Relaxed structures: KCuZrS3

In KCuZrS3, every K atom was replaced by Li, Ag or Tl. Each began in the structure of KCuZrS3, and the atoms and the lattice relaxed within its symmetry.

TlCuZrS3 (Cmcm), relaxed in PBE (Quantum ESPRESSO) (doubtful):
{"group": "Cmcm", "cell": {"a": 3.74, "b": 14.406, "c": 9.805}, "sites": [["Cu", "4c", 0, 0.4645, 0.25], ["S", "4c", 0, 0.0624, 0.25], ["S", "8f", 0, 0.3798, 0.0517], ["Tl", "4c", 0, 0.2541, 0.75], ["Zr", "4a", 0, 0, 0]]}

AgCuZrS3 (Cmcm), held on the lattice of KCuZrS3, relaxed in PBE (Quantum ESPRESSO):
{"group": "Cmcm", "cell": {"a": 3.761, "b": 14.312, "c": 9.816}, "sites": [["Ag", "4c", 0, 0.2843, 0.75], ["Cu", "4c", 0, 0.4748, 0.25], ["S", "4c", 0, 0.0789, 0.25], ["S", "8f", 0, 0.3829, 0.0625], ["Zr", "4a", 0, 0, 0]]}
